Orthorhombic Y2Zn2NiPtGe4 from first principles

Y2Zn2NiPtGe4 was built from YZnNiGe2 (I-4m2) by replacing 50% of the Ni by Pt in an ordered pattern.

How was it computed?
r2SCAN: meta-GGA DFT, gave the structure
HSE06: hybrid DFT, relaxed for itself
PBEsol: plane-wave DFT, relaxed for itself

Computing times, on virtual CPUs of a shared AMD EPYC server
Method | k-points | One run
r2SCAN | 6×6×6 | 1.7 min on 1 CPU
PBEsol | 6×6×6 | 80 s on 1 CPU
r2SCAN+rVV10 | 6×6×6 | 69 s on 1 CPU
HSE03 | 6×6×6 | 62 s on 8 CPUs
HSE06 | 6×6×6 | 74 s on 8 CPUs
PBEsol+DMFT (w2dynamics) | 6×6×6 | not given
One run is the wall time to compute the 10-atom cell from scratch, at fixed geometry with those k-points, plus any analysis of its bands, orbitals and charges, which differs between methods. DMFT's k-points and times are for primitive cells, which can have fewer atoms, and one run covers its bands and all the iterations of its loop.

The properties listed below are for a state with no moment on Ni. HSE06 tends to make a metal's bands too wide and its moments too large, so a GGA is often nearer to measurement. The density of states is a broadened average over interpolated bands, and can be 20% or more from the value at the Fermi level itself.

Where are the atoms?
The crystal is orthorhombic, C222 (No. 21), with a = 5.747 Å, b = 10.516 Å, c = 5.742 Å. Its sites are Pt 2a (0, 0, 0); Ni 2c (0, 1/2, 1/2); Zn 2b (0, 1/2, 0), 2d (0, 0, 1/2); Ge 8l (0.261, 0.1336, 0.261); Y 4k (1/4, 3/4, 0.243).

What does the calculation predict?
Property | Method and value
Formation energy (eV/atom) | r2SCAN gives −0.667, HSE06 gives −0.709, PBEsol gives −0.667
Volume per atom (Å³) | r2SCAN gives 17.35, HSE06 gives 17.39, PBEsol gives 17.00
Bulk modulus (GPa) | PBEsol gives 117
Density of states within 0.4 eV of E_F (states/eV per atom) | r2SCAN gives 0.22, HSE06 gives 0.18, PBEsol gives 0.23
Shear modulus (GPa) | PBEsol gives 53
Debye temperature from elasticity (K) | PBEsol gives 326

It has no band gap in r2SCAN. It has none in HSE03 or HSE06 either. Dynamical mean-field theory (PBEsol+DMFT in w2dynamics; U = 8.5 eV and J = 0.93 eV on Ni d) describes the paramagnet at 600 K. Such results depend on U and J. The paramagnet is a Fermi liquid. It has a mass enhancement of 1.1 and no large unscreened d moment.

What is known of its stability?
At 0 K, r2SCAN finds no imaginary vibration at the zone centre. Its r2SCAN energy of mixing from YZnNiGe2 and YZnPtGe2 in the I-4m2 structure is −5 meV/atom.